Relaxed structures: CoCu5Sn6

A uniaxial stress strained CoCu5Sn6 along [1-100]. Positive strain is tensile. The atoms and the rest of the lattice relaxed, so that the only stress is the imposed one.

CoCu5Sn6 (P-3m1), -2% uniaxial strain along [1-100], relaxed in PBE (VASP):
{"group": "C2/m", "cell": {"a": 7.018, "b": 4.177, "c": 15.381, "beta": 90.1}, "sites": [["Co", "2c", 0, 0, 0.5], ["Cu", "2a", 0, 0, 0], ["Cu", "4i", 0.001, 0, 0.168], ["Cu", "4i", 0.0011, 0, 0.3359], ["Sn", "4i", 0.161, 0.5, 0.7487], ["Sn", "4i", 0.1626, 0.5, 0.0841], ["Sn", "4i", 0.1636, 0.5, 0.4259]]}

CoCu5Sn6 (P-3m1), -1% uniaxial strain along [1-100], relaxed in PBE (VASP):
{"group": "C2/m", "cell": {"a": 7.09, "b": 4.157, "c": 15.345, "beta": 90.05}, "sites": [["Co", "2c", 0, 0, 0.5], ["Cu", "2a", 0, 0, 0], ["Cu", "4i", 0.0006, 0, 0.168], ["Cu", "4i", 0.0007, 0, 0.3358], ["Sn", "4i", 0.1637, 0.5, 0.7488], ["Sn", "4i", 0.1645, 0.5, 0.0838], ["Sn", "4i", 0.1652, 0.5, 0.426]]}

CoCu5Sn6 (P-3m1), +1% uniaxial strain along [1-100], relaxed in PBE (VASP):
{"group": "C2/m", "cell": {"a": 7.233, "b": 4.111, "c": 15.298, "beta": 90.06}, "sites": [["Co", "2c", 0, 0, 0.5], ["Cu", "2a", 0, 0, 0], ["Cu", "4i", 0.0003, 0, 0.168], ["Cu", "4i", 0.0007, 0, 0.3358], ["Sn", "4i", 0.1681, 0.5, 0.5738], ["Sn", "4i", 0.1689, 0.5, 0.9163], ["Sn", "4i", 0.1694, 0.5, 0.2511]]}

CoCu5Sn6 (P-3m1), +2% uniaxial strain along [1-100], relaxed in PBE (VASP):
{"group": "C2/m", "cell": {"a": 7.305, "b": 4.085, "c": 15.285, "beta": 90.11}, "sites": [["Co", "2c", 0, 0, 0.5], ["Cu", "2a", 0, 0, 0], ["Cu", "4i", 0.0005, 0, 0.1681], ["Cu", "4i", 0.0015, 0, 0.3359], ["Sn", "4i", 0.1695, 0.5, 0.5738], ["Sn", "4i", 0.1711, 0.5, 0.9161], ["Sn", "4i", 0.1722, 0.5, 0.2512]]}

CoCu5Sn6 (P-3m1), +2% uniaxial strain along [1-100], other dimensions held, relaxed in PBE (VASP):
{"group": "C2/m", "cell": {"a": 7.305, "b": 4.135, "c": 15.318, "beta": 90.0}, "sites": [["Co", "2c", 0, 0, 0.5], ["Cu", "2a", 0, 0, 0], ["Cu", "4i", 0.0001, 0, 0.1681], ["Cu", "4i", 0.0008, 0, 0.336], ["Sn", "4i", 0.1683, 0.5, 0.5734], ["Sn", "4i", 0.1695, 0.5, 0.9163], ["Sn", "4i", 0.1699, 0.5, 0.251]]}
